Relaxed structures: TiNiCo2Si2

Shear strain was applied to TiNiCo2Si2 between [100] and [010]. The strain is the decrease of the right angle between them, in hundredths of a radian. Indices refer to the conventional cell of the ordered crystal (P21/c). Only the atoms relaxed in the strained cells.

TiNiCo2Si2 (P21/c), relaxed in PBEsol (VASP):
{"group": "P2_1/c", "cell": {"a": 7.173, "b": 6.763, "c": 5.843, "beta": 90.2}, "sites": [["Co", "4e", 0.1237, 0.5499, 0.1551], ["Co", "4e", 0.3722, 0.0694, 0.3582], ["Ni", "4e", 0.3701, 0.6676, 0.4688], ["Si", "4e", 0.1418, 0.6311, 0.7757], ["Si", "4e", 0.3933, 0.1202, 0.7375], ["Ti", "4e", 0.128, 0.1868, 0.0238]]}

TiNiCo2Si2 (P21/c), +1.2% shear strain between [100] and [010], relaxed in PBEsol (VASP):
{"group": "P-1", "cell": {"a": 5.842, "b": 6.763, "c": 7.173, "alpha": 89.31, "beta": 89.8, "gamma": 90.0}, "sites": [["Co", "2i", 0.1419, 0.4302, 0.3735], ["Co", "2i", 0.1555, 0.4507, 0.8773], ["Co", "2i", 0.3452, 0.9496, 0.1246], ["Co", "2i", 0.3582, 0.9311, 0.6292], ["Ni", "2i", 0.0312, 0.8326, 0.3699], ["Ni", "2i", 0.4689, 0.3324, 0.6297], ["Si", "2i", 0.2237, 0.6312, 0.1422], ["Si", "2i", 0.2375, 0.6206, 0.6064], ["Si", "2i", 0.2625, 0.1199, 0.393], ["Si", "2i", 0.2752, 0.1314, 0.8585], ["Ti", "2i", 0.0238, 0.8134, 0.8711], ["Ti", "2i", 0.4761, 0.3133, 0.1273]]}

TiNiCo2Si2 (P21/c), +2.4% shear strain between [100] and [010], relaxed in PBEsol (VASP):
{"group": "P-1", "cell": {"a": 5.842, "b": 6.763, "c": 7.173, "alpha": 88.62, "beta": 89.8, "gamma": 90.0}, "sites": [["Co", "2i", 0.1419, 0.43, 0.3747], ["Co", "2i", 0.1562, 0.4516, 0.8785], ["Co", "2i", 0.3452, 0.9493, 0.1255], ["Co", "2i", 0.3583, 0.9316, 0.6307], ["Ni", "2i", 0.0312, 0.8331, 0.3699], ["Ni", "2i", 0.469, 0.3326, 0.6297], ["Si", "2i", 0.2229, 0.6315, 0.1426], ["Si", "2i", 0.2374, 0.621, 0.606], ["Si", "2i", 0.2626, 0.1198, 0.3927], ["Si", "2i", 0.2749, 0.1317, 0.8588], ["Ti", "2i", 0.0238, 0.8137, 0.8701], ["Ti", "2i", 0.4759, 0.3134, 0.1266]]}

TiNiCo2Si2 (P21/c), +3.6% shear strain between [100] and [010], relaxed in PBEsol (VASP):
{"group": "P-1", "cell": {"a": 5.842, "b": 6.764, "c": 7.174, "alpha": 87.94, "beta": 89.8, "gamma": 89.99}, "sites": [["Co", "2i", 0.1417, 0.4297, 0.3761], ["Co", "2i", 0.1568, 0.4524, 0.8797], ["Co", "2i", 0.3455, 0.9489, 0.1263], ["Co", "2i", 0.3585, 0.9322, 0.632], ["Ni", "2i", 0.0312, 0.8337, 0.3697], ["Ni", "2i", 0.4692, 0.333, 0.6298], ["Si", "2i", 0.2222, 0.6316, 0.1431], ["Si", "2i", 0.2375, 0.6215, 0.6057], ["Si", "2i", 0.2625, 0.1197, 0.3925], ["Si", "2i", 0.2743, 0.132, 0.859], ["Ti", "2i", 0.0238, 0.8138, 0.8693], ["Ti", "2i", 0.4756, 0.3133, 0.1256]]}
